Relaxed structures: SiGe

The crystal structure of SiGe was changed from Imm2 to wurtzite, zinc blende or NiAs type. The composition was held, and the atoms and the lattice relaxed within each structure's symmetry.

SiGe (Imm2), relaxed in r2SCAN (VASP):
{"group": "Imm2", "cell": {"a": 3.926, "b": 3.93, "c": 27.703}, "sites": [["Ge", "2a", 0, 0, 0.2971], ["Ge", "2a", 0, 0, 0.901], ["Ge", "2b", 0, 0.5, 0.4532], ["Ge", "2b", 0, 0.5, 0.6494], ["Ge", "2b", 0, 0.5, 0.8492], ["Si", "2a", 0, 0, 0.0992], ["Si", "2a", 0, 0, 0.5031], ["Si", "2a", 0, 0, 0.6994], ["Si", "2b", 0, 0.5, 0.0512], ["Si", "2b", 0, 0.5, 0.2472]]}

SiGe (Imm2), relaxed in LDA (CP2K):
{"group": "Imm2", "cell": {"a": 3.882, "b": 3.884, "c": 27.343}, "sites": [["Ge", "2a", 0, 0, 0.2976], ["Ge", "2a", 0, 0, 0.9009], ["Ge", "2b", 0, 0.5, 0.4527], ["Ge", "2b", 0, 0.5, 0.6494], ["Ge", "2b", 0, 0.5, 0.8494], ["Si", "2a", 0, 0, 0.0993], ["Si", "2a", 0, 0, 0.5027], ["Si", "2a", 0, 0, 0.6995], ["Si", "2b", 0, 0.5, 0.051], ["Si", "2b", 0, 0.5, 0.2476]]}

SiGe (P63mc), relaxed in PBE (VASP):
{"group": "P6_3mc", "cell": {"a": 3.941, "c": 6.505}, "sites": [["Ge", "2b", "1/3", "2/3", 0.0004], ["Si", "2b", "1/3", "2/3", 0.3746]]}

SiGe (F-43m), relaxed in PBE (VASP):
{"group": "F-43m", "cell": {"a": 5.596}, "sites": [["Ge", "4d", 0.25, 0.25, 0.75], ["Si", "4a", 0, 0, 0]]}

SiGe (P63/mmc), unstable to distortion according to a learned potential, relaxed in PBE (VASP):
{"group": "P6_3/mmc", "cell": {"a": 3.779, "c": 5.914}, "sites": [["Ge", "2c", "1/3", "2/3", 0.25], ["Si", "2a", 0, 0, 0]]}
